Relaxed structures: InBPSb

Hydrostatic pressure was applied to InBPSb. The atoms and the lattice relaxed at each pressure.

InBPSb (R3m), relaxed in PBE+D3(BJ) (CP2K):
{"group": "R3m", "cell": {"a": 3.926, "c": 19.671}, "sites": [["B", "3a", 0, 0, 0.8841], ["In", "3a", 0, 0, 0.3699], ["P", "3a", 0, 0, 0.9831], ["Sb", "3a", 0, 0, 0.5129]]}

InBPSb (R3m), at 1.5 GPa, relaxed in PBEsol (VASP):
{"group": "R3m", "cell": {"a": 3.877, "c": 19.488}, "sites": [["B", "3a", 0, 0, 0.8835], ["In", "3a", 0, 0, 0.3703], ["P", "3a", 0, 0, 0.9833], ["Sb", "3a", 0, 0, 0.5129]]}

InBPSb (R3m), at 1.5 GPa, relaxed in r2SCAN (VASP):
{"group": "R3m", "cell": {"a": 3.902, "c": 19.575}, "sites": [["B", "3a", 0, 0, 0.116], ["In", "3a", 0, 0, 0.6301], ["P", "3a", 0, 0, 0.0165], ["Sb", "3a", 0, 0, 0.4873]]}

InBPSb (R3m), at 1.5 GPa, relaxed in PBE+D3(BJ) (CP2K):
{"group": "R3m", "cell": {"a": 3.897, "c": 19.573}, "sites": [["B", "3a", 0, 0, 0.8838], ["In", "3a", 0, 0, 0.3702], ["P", "3a", 0, 0, 0.983], ["Sb", "3a", 0, 0, 0.5129]]}

InBPSb (R3m), at 3 GPa, relaxed in PBEsol (VASP):
{"group": "R3m", "cell": {"a": 3.852, "c": 19.397}, "sites": [["B", "3a", 0, 0, 0.8833], ["In", "3a", 0, 0, 0.3706], ["P", "3a", 0, 0, 0.9832], ["Sb", "3a", 0, 0, 0.5129]]}

InBPSb (R3m), at 3 GPa, relaxed in r2SCAN (VASP):
{"group": "R3m", "cell": {"a": 3.878, "c": 19.485}, "sites": [["B", "3a", 0, 0, 0.1162], ["In", "3a", 0, 0, 0.6298], ["P", "3a", 0, 0, 0.0166], ["Sb", "3a", 0, 0, 0.4873]]}

InBPSb (R3m), at 3 GPa, relaxed in PBE+D3(BJ) (CP2K):
{"group": "R3m", "cell": {"a": 3.87, "c": 19.483}, "sites": [["B", "3a", 0, 0, 0.8836], ["In", "3a", 0, 0, 0.3705], ["P", "3a", 0, 0, 0.9829], ["Sb", "3a", 0, 0, 0.5129]]}

InBPSb (R3m), at 6 GPa, relaxed in PBEsol (VASP):
{"group": "R3m", "cell": {"a": 3.808, "c": 19.239}, "sites": [["B", "3a", 0, 0, 0.883], ["In", "3a", 0, 0, 0.3711], ["P", "3a", 0, 0, 0.9831], ["Sb", "3a", 0, 0, 0.5128]]}

InBPSb (R3m), at 6 GPa, relaxed in r2SCAN (VASP):
{"group": "R3m", "cell": {"a": 3.833, "c": 19.324}, "sites": [["B", "3a", 0, 0, 0.1166], ["In", "3a", 0, 0, 0.6293], ["P", "3a", 0, 0, 0.0168], ["Sb", "3a", 0, 0, 0.4874]]}

InBPSb (R3m), at 6 GPa, relaxed in PBE+D3(BJ) (CP2K):
{"group": "R3m", "cell": {"a": 3.823, "c": 19.322}, "sites": [["B", "3a", 0, 0, 0.1167], ["In", "3a", 0, 0, 0.6289], ["P", "3a", 0, 0, 0.0172], ["Sb", "3a", 0, 0, 0.4871]]}
